Relaxed structures: TiNi3

Films of TiNi3 with (111) faces were cut to different thicknesses. Each has the bulk's composition, and bare surfaces. The in-plane lattice was held at the bulk's, and all atoms relaxed.

The (111) surface of TiNi3 (Pm-3m), 4.1 Å film, relaxed in r2SCAN (VASP):
8
Lattice="5.0546 0 0 -2.5273 4.3774 0 0 0 15.0533" pbc="T T F"
Ni 0 1.476 6.54
Ni -1.249 3.639 6.54
Ni 1.249 3.639 6.54
Ti 2.527 1.459 6.583
Ni 1.278 0.738 8.513
Ni 3.776 0.738 8.513
Ti 0 2.918 8.47
Ni 2.527 2.902 8.513

The (111) surface of TiNi3 (Pm-3m), 4.1 Å film, relaxed in PBEsol (VASP):
8
Lattice="5.0295 0 0 -2.5148 4.3557 0 0 0 15.0533" pbc="T T F"
Ni 0 1.469 6.543
Ni -1.242 3.621 6.543
Ni 1.242 3.621 6.543
Ti 2.515 1.452 6.59
Ni 1.273 0.735 8.51
Ni 3.757 0.735 8.51
Ti 0 2.904 8.463
Ni 2.515 2.886 8.51

The (111) surface of TiNi3 (Pm-3m), 6.2 Å film, relaxed in r2SCAN (VASP):
12
Lattice="5.0546 0 0 -2.5273 4.3774 0 0 0 17.1067" pbc="T T F"
Ni 0 1.472 6.54
Ti 2.527 1.459 6.513
Ni -1.252 3.641 6.54
Ni 1.252 3.641 6.54
Ni 1.264 0.73 8.553
Ni 3.791 0.73 8.553
Ti 0 2.918 8.553
Ni 2.527 2.918 8.553
Ti 0 0 10.593
Ni -1.252 2.195 10.567
Ni 1.252 2.195 10.567
Ni 0 4.364 10.567

The (111) surface of TiNi3 (Pm-3m), 6.2 Å film, relaxed in PBEsol (VASP):
12
Lattice="5.0295 0 0 -2.5148 4.3557 0 0 0 17.1067" pbc="T T F"
Ni 0 1.465 6.549
Ti 2.515 1.452 6.526
Ni -1.246 3.623 6.549
Ni 1.246 3.623 6.549
Ni 1.257 0.726 8.553
Ni 3.772 0.726 8.553
Ti 0 2.904 8.553
Ni 2.515 2.904 8.553
Ti 0 0 10.58
Ni -1.246 2.184 10.557
Ni 1.246 2.184 10.557
Ni 0 4.342 10.557

The (111) surface of TiNi3 (Pm-3m), 8.2 Å film, relaxed in r2SCAN (VASP):
16
Lattice="5.0546 0 0 -2.5273 4.3774 0 0 0 19.16" pbc="T T F"
Ni 0 1.467 6.526
Ti 2.527 1.459 6.528
Ni -1.257 3.644 6.526
Ni 1.257 3.644 6.526
Ti 0 2.918 8.471
Ni 1.268 0.732 8.556
Ni 3.786 0.732 8.556
Ni 2.527 2.913 8.556
Ni 2.527 0.005 10.604
Ni 1.268 2.186 10.604
Ni 3.786 2.186 10.604
Ti 0 0 10.689
Ni 0 1.452 12.634
Ti 2.527 1.459 12.632
Ni -1.27 3.652 12.634
Ni 1.27 3.652 12.634

The (111) surface of TiNi3 (Pm-3m), 8.2 Å film, relaxed in PBEsol (VASP):
16
Lattice="5.0295 0 0 -2.5148 4.3557 0 0 0 19.16" pbc="T T F"
Ni 0 1.46 6.539
Ti 2.515 1.452 6.546
Ni -1.251 3.626 6.539
Ni 1.251 3.626 6.539
Ti 0 2.904 8.476
Ni 1.262 0.729 8.56
Ni 3.767 0.729 8.56
Ni 2.515 2.898 8.56
Ni 2.515 0.006 10.6
Ni 1.262 2.175 10.6
Ni 3.767 2.175 10.6
Ti 0 0 10.684
Ni 0 1.444 12.621
Ti 2.515 1.452 12.614
Ni -1.264 3.634 12.621
Ni 1.264 3.634 12.621
